Relaxed structures: Bi2Sb2SeSTe4

In Bi2Sb2SeSTe4, every Bi atom was replaced by Ga, As or In. Each began in the structure of Bi2Sb2SeSTe4, and the atoms and the lattice relaxed within its symmetry.

Bi2Sb2SeSTe4 (P2/m), relaxed in rVV10 (our DFT code):
{"group": "P2/m", "cell": {"a": 7.485, "b": 4.321, "c": 10.351, "beta": 103.99}, "sites": [["Bi", "2m", 0.1145, 0, 0.3196], ["S", "1g", 0.5, 0, 0.5], ["Sb", "2n", 0.3967, 0.5, 0.676], ["Se", "1f", 0, 0.5, 0.5], ["Te", "2m", 0.2902, 0, 0.8484], ["Te", "2n", 0.2223, 0.5, 0.1383]]}

Bi2Sb2SeSTe4 (P2/m), relaxed in HSE06+D3(BJ) (our DFT code):
{"group": "P2/m", "cell": {"a": 7.216, "b": 4.163, "c": 9.992, "beta": 103.98}, "sites": [["Bi", "2m", 0.1142, 0, 0.3187], ["S", "1g", 0.5, 0, 0.5], ["Sb", "2n", 0.3973, 0.5, 0.6744], ["Se", "1f", 0, 0.5, 0.5], ["Te", "2m", 0.2924, 0, 0.8495], ["Te", "2n", 0.2225, 0.5, 0.1349]]}

Bi2Sb2SeSTe4 (P2/m), relaxed in LDA (CP2K):
{"group": "P2/m", "cell": {"a": 7.287, "b": 4.206, "c": 10.041, "beta": 104.02}, "sites": [["Bi", "2m", 0.1128, 0, 0.3191], ["S", "1g", 0.5, 0, 0.5], ["Sb", "2n", 0.3958, 0.5, 0.6724], ["Se", "1f", 0, 0.5, 0.5], ["Te", "2m", 0.2918, 0, 0.8493], ["Te", "2n", 0.2222, 0.5, 0.1367]]}

Ga2Sb2SeSTe4 (P2/m), unstable to distortion according to a learned potential, relaxed in rVV10 (our DFT code):
{"group": "P2/m", "cell": {"a": 7.324, "b": 4.078, "c": 9.935, "beta": 102.36}, "sites": [["Ga", "2m", 0.0777, 0, 0.3105], ["S", "1g", 0.5, 0, 0.5], ["Sb", "2n", 0.4048, 0.5, 0.6732], ["Se", "1f", 0, 0.5, 0.5], ["Te", "2m", 0.2842, 0, 0.8578], ["Te", "2n", 0.2067, 0.5, 0.1627]]}

Ga2Sb2SeSTe4 (P2/m), unstable to distortion according to a learned potential, relaxed in HSE06+D3(BJ) (our DFT code):
{"group": "P2/m", "cell": {"a": 6.986, "b": 3.929, "c": 9.621, "beta": 103.01}, "sites": [["Ga", "2m", 0.0938, 0, 0.3186], ["S", "1g", 0.5, 0, 0.5], ["Sb", "2n", 0.4, 0.5, 0.674], ["Se", "1f", 0, 0.5, 0.5], ["Te", "2m", 0.2764, 0, 0.8553], ["Te", "2n", 0.2061, 0.5, 0.1626]]}

As2Sb2SeSTe4 (P2/m), relaxed in rVV10 (our DFT code):
{"group": "P2/m", "cell": {"a": 7.23, "b": 4.144, "c": 10.152, "beta": 103.48}, "sites": [["As", "2m", 0.0963, 0, 0.3152], ["S", "1g", 0.5, 0, 0.5], ["Sb", "2n", 0.394, 0.5, 0.6657], ["Se", "1f", 0, 0.5, 0.5], ["Te", "2m", 0.2738, 0, 0.849], ["Te", "2n", 0.2047, 0.5, 0.1545]]}

As2Sb2SeSTe4 (P2/m), relaxed in HSE06+D3(BJ) (our DFT code):
{"group": "P2/m", "cell": {"a": 6.956, "b": 3.984, "c": 9.755, "beta": 103.57}, "sites": [["As", "2m", 0.0971, 0, 0.3169], ["S", "1g", 0.5, 0, 0.5], ["Sb", "2n", 0.394, 0.5, 0.6655], ["Se", "1f", 0, 0.5, 0.5], ["Te", "2m", 0.2739, 0, 0.8519], ["Te", "2n", 0.2031, 0.5, 0.1528]]}

In2Sb2SeSTe4 (P2/m), relaxed in rVV10 (our DFT code):
{"group": "P2/m", "cell": {"a": 7.369, "b": 4.238, "c": 10.105, "beta": 103.98}, "sites": [["In", "2m", 0.1113, 0, 0.3213], ["S", "1g", 0.5, 0, 0.5], ["Sb", "2n", 0.4008, 0.5, 0.6804], ["Se", "1f", 0, 0.5, 0.5], ["Te", "2m", 0.2863, 0, 0.8528], ["Te", "2n", 0.2137, 0.5, 0.1495]]}

In2Sb2SeSTe4 (P2/m), relaxed in HSE06+D3(BJ) (our DFT code):
{"group": "P2/m", "cell": {"a": 7.074, "b": 4.084, "c": 9.778, "beta": 103.89}, "sites": [["In", "2m", 0.1139, 0, 0.3222], ["S", "1g", 0.5, 0, 0.5], ["Sb", "2n", 0.3997, 0.5, 0.679], ["Se", "1f", 0, 0.5, 0.5], ["Te", "2m", 0.2842, 0, 0.8519], ["Te", "2n", 0.2138, 0.5, 0.1485]]}

In2Sb2SeSTe4 (P2/m), relaxed in LDA (CP2K):
{"group": "P2/m", "cell": {"a": 7.144, "b": 4.115, "c": 9.808, "beta": 103.92}, "sites": [["In", "2m", 0.1134, 0, 0.3239], ["S", "1g", 0.5, 0, 0.5], ["Sb", "2n", 0.3989, 0.5, 0.6787], ["Se", "1f", 0, 0.5, 0.5], ["Te", "2m", 0.2833, 0, 0.8534], ["Te", "2n", 0.213, 0.5, 0.1492]]}

In2Sb2SeSTe4 (P2/m), held on the lattice of Bi2Sb2SeSTe4, relaxed in r2SCAN+D3(BJ) (our DFT code):
{"group": "P2/m", "cell": {"a": 7.328, "b": 4.227, "c": 10.435, "beta": 103.64}, "sites": [["In", "2m", 0.1137, 0, 0.3294], ["S", "1g", 0.5, 0, 0.5], ["Sb", "2n", 0.3969, 0.5, 0.6685], ["Se", "1f", 0, 0.5, 0.5], ["Te", "2m", 0.2789, 0, 0.8295], ["Te", "2n", 0.2207, 0.5, 0.1721]]}

In2Sb2SeSTe4 (P2/m), held on the lattice of Bi2Sb2SeSTe4, relaxed in rVV10 (our DFT code):
{"group": "P2/m", "cell": {"a": 7.484, "b": 4.32, "c": 10.372, "beta": 103.96}, "sites": [["In", "2m", 0.1101, 0, 0.3226], ["S", "1g", 0.5, 0, 0.5], ["Sb", "2n", 0.3999, 0.5, 0.6755], ["Se", "1f", 0, 0.5, 0.5], ["Te", "2m", 0.2857, 0, 0.8428], ["Te", "2n", 0.2166, 0.5, 0.1594]]}

In2Sb2SeSTe4 (P2/m), held on the lattice of Bi2Sb2SeSTe4, relaxed in HSE06+D3(BJ) (our DFT code):
{"group": "P2/m", "cell": {"a": 7.216, "b": 4.162, "c": 10.002, "beta": 104.0}, "sites": [["In", "2m", 0.1132, 0, 0.3239], ["S", "1g", 0.5, 0, 0.5], ["Sb", "2n", 0.3983, 0.5, 0.6741], ["Se", "1f", 0, 0.5, 0.5], ["Te", "2m", 0.2825, 0, 0.842], ["Te", "2n", 0.2173, 0.5, 0.1587]]}
